Cs2MnP2O7 (Cc)

The starting structure is that of Cs2CuP2O7 (Cc), with Cu replaced by Mn.

Method
VASP relaxed the atoms and the lattice in PBE+U, with PBE PAW potentials (O, P, Mn_pv, Cs_sv), a 520 eV cutoff, Gaussian smearing of 0.05 eV, U = 3.9 eV on Mn d and 4×4×3 k-points along the computed cell's own vectors. r2SCAN was run once at that geometry, with no U, from the same starting spins. The spins are collinear and spin–orbit coupling is left out, so no moment has an orbital part. An atom's moment is the part within a sphere round it, so the atoms' moments needn't add up to the cell's. In a test, such moments on V to Ni lay typically 0.2 to 0.4 μB from measured ordered moments. In a test, a search of spin orders like the one below ended with antiparallel spins for three in four known antiferromagnets, and with parallel ones for seven in eight ferromagnets.

Computing times, on virtual CPUs of a shared Intel Xeon server
Method | k-points | Work | Runs | Total CPU time
PBE+U (VASP) | 4×4×3 | 1 cell of 24 atoms, relaxed | 4 | 3.2 h
r2SCAN (VASP) | 4×4×3 | 1 cell of 24 atoms, fixed geometry | 1 | 1.8 h
A total includes any relaxation, mostly from another method's geometry, and further runs for band edges, spin states, other properties or references, whose cells and meshes can differ.

The PBE+U formation energy is against the pure elements, each relaxed by the same method but with no U on Mn. It includes the fitted corrections of Wang et al. (2021) that the Materials Project uses: −0.687 eV for each O and −1.668 eV for each Mn. In a test on known compounds, such values lay typically 0.05 eV per atom from measured enthalpies, and over 0.18 in one case of ten. It doesn't show whether the crystal is stable against other compounds.

Structure
The crystal is monoclinic (Cc). Its 24-atom cell in POSCAR format:
Cs2MnP2O7
1.0
3.9008 -6.5607 -0.0016
3.9008 6.5607 -0.0016
-3.8999 0 9.588
O P Mn Cs
14 4 2 4
Direct
0.7897 0.9487 0.4043
0.9487 0.7897 0.9043
0.0108 0.7848 0.434
0.7848 0.0108 0.934
0.4417 0.7716 0.9784
0.7716 0.4417 0.4784
0.0161 0.0126 0.1506
0.0126 0.0161 0.6506
0.175 0.1832 0.9757
0.1832 0.175 0.4757
0.5095 0.0967 0.9029
0.0967 0.5095 0.4029
0.7067 0.1502 0.1478
0.1502 0.7067 0.6478
0.5955 0.0001 0.9954
0.0001 0.5955 0.4954
0.991 0.9992 0.9978
0.9992 0.991 0.4978
0.9567 0.1874 0.3033
0.1874 0.9567 0.8033
0.6334 0.5338 0.127
0.5338 0.6334 0.627
0.3961 0.9829 0.3178
0.9829 0.3961 0.8178

Spin moments in μB, in the same order of atoms:
PBE+U: 0.02 −0.02 0.00 0.00 0.00 0.00 0.02 −0.02 −0.02 0.02 −0.01 0.01 0.02 −0.02 0.00 0.00 0.00 0.00 4.62 −4.62 0.00 0.00 0.00 0.00
r2SCAN: 0.03 −0.03 0.00 0.00 0.00 0.00 0.02 −0.02 −0.02 0.02 −0.03 0.03 0.03 −0.03 0.00 0.00 0.00 0.00 4.55 −4.55 0.00 0.00 0.00 0.00

Results
Net spin moment of the 24-atom cell: PBE+U gives 0.00 μB, r2SCAN gives 0.00 μB
Formation energy: PBE+U gives −2.644 eV/atom
Volume: PBE+U gives 20.44 Å³ per atom

In PBE+U the state given has antiparallel spins that cancel, and a gap at the computed k-points. Its spins started with sizes of 5 μB on Mn. The crystal was first relaxed from a start with parallel spins, and one other pattern of signs was then tried at that geometry. That lay 1 meV per atom of Mn below the first state, so it was relaxed in its turn and is the one given. The first had parallel spins, with a net moment of 10.00 μB for this cell. So small a difference leaves the true order open. The relaxation kept the symmetry of the atoms and their starting spins. Any distortions of under 0.02 Å were then averaged out.